Computed properties of LiAg2In2 (R-3m)

LiAg2In2 was derived from Li3In2 (R-3m) by replacing 66.7% of the Li by Ag in an ordered pattern.

r2SCAN: meta-GGA DFT (our DFT code), gave the structure
PBE: plane-wave DFT (our DFT code), relaxed for itself
PET-MAD-S 1.6: machine-learned potential, relaxed for itself

Computing times, on virtual CPUs of a shared Intel Xeon (Granite Rapids) server
Method | k-points | One run
r2SCAN (our DFT code) | 10×10×10 | 2.3 min on 1 CPU
r2SCAN (VASP) | 10×10×10 | not given
PBE (our DFT code) | 10×10×10 | 75 s on 1 CPU
PET-MAD-S 1.6 | n/a | under 1 s on 1 CPU
One run is the wall time to compute the 5-atom cell from scratch, at fixed geometry with those k-points, plus any analysis of its bands, orbitals and charges, which differs between methods.

A machine-learned potential finds that this structure, once disturbed, distorts and gains at least 34 meV per atom. The density of states is a broadened average over interpolated bands, and can be 20% or more from the value at the Fermi level itself.

The crystal is trigonal (R-3m). Its primitive cell in fractional coordinates:
a, b, c = 5.611, 5.611, 5.611 Å; α, β, γ = 50.6°, 50.6°, 50.6°
Ag 0.5988 0.5988 0.5988
Ag 0.4012 0.4012 0.4012
Li 0 0 0
In 0.2106 0.2106 0.2106
In 0.7894 0.7894 0.7894

Property | r2SCAN | PBE | PET-MAD-S 1.6
Formation energy (eV/atom) | −0.145 | −0.135 | −0.148
Volume per atom (Å³) | 19.44 | 20.25 | 19.31
Density of states within 0.4 eV of E_F (states/eV per atom) | 0.23 | 0.27 | n/a

It has no band gap in r2SCAN.

At 0 K, PET-MAD-S 1.6 finds almost no stiffness against one strain.